Relaxed structures: HfSn2PtSe8

In HfSn2PtSe8, one Sn atom in 6 (site 1 of 2) was replaced by Ga or Nb. All runs used one cell of 36 atoms, in which the atoms and the lattice relaxed.

HfSn2PtSe8 (P3m1), relaxed in r2SCAN+D3(BJ) (VASP):
{"group": "P3m1", "cell": {"a": 3.773, "c": 24.082}, "sites": [["Hf", "1a", 0, 0, 0.2403], ["Pt", "1a", 0, 0, 0.0001], ["Se", "1b", "1/3", "2/3", 0.1763], ["Se", "1b", "1/3", "2/3", 0.4332], ["Se", "1b", "1/3", "2/3", 0.6942], ["Se", "1b", "1/3", "2/3", 0.9472], ["Se", "1c", "2/3", "1/3", 0.053], ["Se", "1c", "2/3", "1/3", 0.3044], ["Se", "1c", "2/3", "1/3", 0.5653], ["Se", "1c", "2/3", "1/3", 0.8265], ["Sn", "1a", 0, 0, 0.4992], ["Sn", "1a", 0, 0, 0.7603]]}

HfSn2PtSe8 (P3m1), relaxed in rev-vdW-DF2 (VASP):
{"group": "P3m1", "cell": {"a": 3.804, "c": 23.512}, "sites": [["Hf", "1a", 0, 0, 0.2386], ["Pt", "1a", 0, 0, 0.9977], ["Se", "1b", "1/3", "2/3", 0.1723], ["Se", "1b", "1/3", "2/3", 0.4316], ["Se", "1b", "1/3", "2/3", 0.6942], ["Se", "1b", "1/3", "2/3", 0.9435], ["Se", "1c", "2/3", "1/3", 0.0521], ["Se", "1c", "2/3", "1/3", 0.3044], ["Se", "1c", "2/3", "1/3", 0.5696], ["Se", "1c", "2/3", "1/3", 0.8327], ["Sn", "1a", 0, 0, 0.5005], ["Sn", "1a", 0, 0, 0.763]]}

Ga substituting for Sn (site 1 of 2) in HfSn2PtSe8 (P3m1), 1 in 6, relaxed in r2SCAN+D3(BJ) (VASP):
{"group": "P31m", "cell": {"a": 6.516, "c": 23.623}, "sites": [["Ga", "1a", 0, 0, 0.4997], ["Hf", "1a", 0, 0, 0.2415], ["Hf", "2b", "1/3", "2/3", 0.2414], ["Pt", "1a", 0, 0, 0.9996], ["Pt", "2b", "1/3", "2/3", 0.9996], ["Se", "3c", 0, 0.3224, 0.5654], ["Se", "3c", 0, 0.3332, 0.8272], ["Se", "3c", 0, 0.3333, 0.0536], ["Se", "3c", 0, 0.3335, 0.3064], ["Se", "3c", 0, 0.6663, 0.6919], ["Se", "3c", 0, 0.6667, 0.9456], ["Se", "3c", 0, 0.6668, 0.1755], ["Se", "3c", 0, 0.6775, 0.4344], ["Sn", "1a", 0, 0, 0.7589], ["Sn", "2b", "1/3", "2/3", 0.4998], ["Sn", "2b", "1/3", "2/3", 0.7591]]}

Ga substituting for Sn (site 1 of 2) in HfSn2PtSe8 (P3m1), 1 in 6, relaxed in rev-vdW-DF2 (VASP):
{"group": "P31m", "cell": {"a": 6.584, "c": 22.945}, "sites": [["Ga", "1a", 0, 0, 0.5031], ["Hf", "1a", 0, 0, 0.2416], ["Hf", "2b", "1/3", "2/3", 0.2414], ["Pt", "1a", 0, 0, 0.9959], ["Pt", "2b", "1/3", "2/3", 0.9959], ["Se", "3c", 0, 0.3217, 0.572], ["Se", "3c", 0, 0.333, 0.8303], ["Se", "3c", 0, 0.3334, 0.0516], ["Se", "3c", 0, 0.3336, 0.3086], ["Se", "3c", 0, 0.6659, 0.6882], ["Se", "3c", 0, 0.6667, 0.9404], ["Se", "3c", 0, 0.6668, 0.1732], ["Se", "3c", 0, 0.6782, 0.4362], ["Sn", "1a", 0, 0, 0.7582], ["Sn", "2b", "1/3", "2/3", 0.5037], ["Sn", "2b", "1/3", "2/3", 0.7586]]}

Nb substituting for Sn (site 1 of 2) in HfSn2PtSe8 (P3m1), 1 in 6, relaxed in r2SCAN+D3(BJ) (VASP):
{"group": "P31m", "cell": {"a": 6.538, "c": 23.907}, "sites": [["Hf", "1a", 0, 0, 0.2409], ["Hf", "2b", "1/3", "2/3", 0.2408], ["Nb", "1a", 0, 0, 0.5135], ["Pt", "1a", 0, 0, 0], ["Pt", "2b", "1/3", "2/3", 0], ["Se", "3c", 0, 0.33, 0.5649], ["Se", "3c", 0, 0.3333, 0.0532], ["Se", "3c", 0, 0.3334, 0.826], ["Se", "3c", 0, 0.3336, 0.3052], ["Se", "3c", 0, 0.6666, 0.9468], ["Se", "3c", 0, 0.6668, 0.6928], ["Se", "3c", 0, 0.6668, 0.1762], ["Se", "3c", 0, 0.6962, 0.4351], ["Sn", "1a", 0, 0, 0.7593], ["Sn", "2b", "1/3", "2/3", 0.4927], ["Sn", "2b", "1/3", "2/3", 0.7593]]}

Nb substituting for Sn (site 1 of 2) in HfSn2PtSe8 (P3m1), 1 in 6, relaxed in rev-vdW-DF2 (VASP):
{"group": "P31m", "cell": {"a": 6.588, "c": 23.417}, "sites": [["Hf", "1a", 0, 0, 0.2396], ["Hf", "2b", "1/3", "2/3", 0.2395], ["Nb", "1a", 0, 0, 0.5151], ["Pt", "1a", 0, 0, 0.9982], ["Pt", "2b", "1/3", "2/3", 0.9982], ["Se", "3c", 0, 0.327, 0.5686], ["Se", "3c", 0, 0.3333, 0.8308], ["Se", "3c", 0, 0.3333, 0.0528], ["Se", "3c", 0, 0.3336, 0.3055], ["Se", "3c", 0, 0.6666, 0.9436], ["Se", "3c", 0, 0.6667, 0.1729], ["Se", "3c", 0, 0.6669, 0.6921], ["Se", "3c", 0, 0.7019, 0.4342], ["Sn", "1a", 0, 0, 0.7612], ["Sn", "2b", "1/3", "2/3", 0.4933], ["Sn", "2b", "1/3", "2/3", 0.7611]]}
